Relaxed structures: ScNbC2

One point defect at a time was put into ScNbC2: Nb vacancy; Sc-on-Nb antisite; O interstitial. The perfect cell has 28 atoms. Its lattice was held, and the atoms relaxed.

A neutral Nb vacancy in ScNbC2 (R-3m), 28-atom cell, relaxed in PBEsol:
{"group": "R-3", "cell": {"a": 8.399, "c": 15.772}, "sites": [["C", "6c", 0, 0, 0.248], ["C", "18f", 0.0444, 0.8075, 0.9121], ["C", "18f", 0.0513, 0.798, 0.4198], ["Nb", "18f", 0.0514, 0.8099, 0.1669], ["Sc", "3a", 0, 0, 0], ["Sc", "18f", 0.0504, 0.8141, 0.6637]]}

A neutral Sc-on-Nb antisite in ScNbC2 (R-3m), 28-atom cell, relaxed in PBEsol:
{"group": "R-3", "cell": {"a": 8.399, "c": 15.772}, "sites": [["C", "6c", 0, 0, 0.2463], ["C", "18f", 0.0465, 0.8093, 0.9124], ["C", "18f", 0.0493, 0.8038, 0.4204], ["Nb", "18f", 0.0492, 0.8096, 0.1668], ["Sc", "3a", 0, 0, 0], ["Sc", "3b", 0, 0, 0.5], ["Sc", "18f", 0.0491, 0.8108, 0.6664]]}

A neutral O interstitial in ScNbC2 (R-3m), 28-atom cell, relaxed in PBEsol:
{"group": "R3", "cell": {"a": 8.399, "c": 15.772}, "sites": [["C", "3a", 0, 0, 0.3319], ["C", "3a", 0, 0, 0.814], ["C", "9b", 0.0469, 0.8103, 0.9892], ["C", "9b", 0.051, 0.8135, 0.48], ["C", "9b", 0.1393, 0.4218, 0.8113], ["C", "9b", 0.1436, 0.4291, 0.3226], ["Nb", "3a", 0, 0, 0.0657], ["Nb", "9b", 0.0483, 0.8111, 0.7354], ["Nb", "9b", 0.1381, 0.4227, 0.0725], ["O", "3a", 0, 0, 0.2475], ["Sc", "3a", 0, 0, 0.5692], ["Sc", "9b", 0.0502, 0.796, 0.2345], ["Sc", "9b", 0.1423, 0.4299, 0.5687]]}
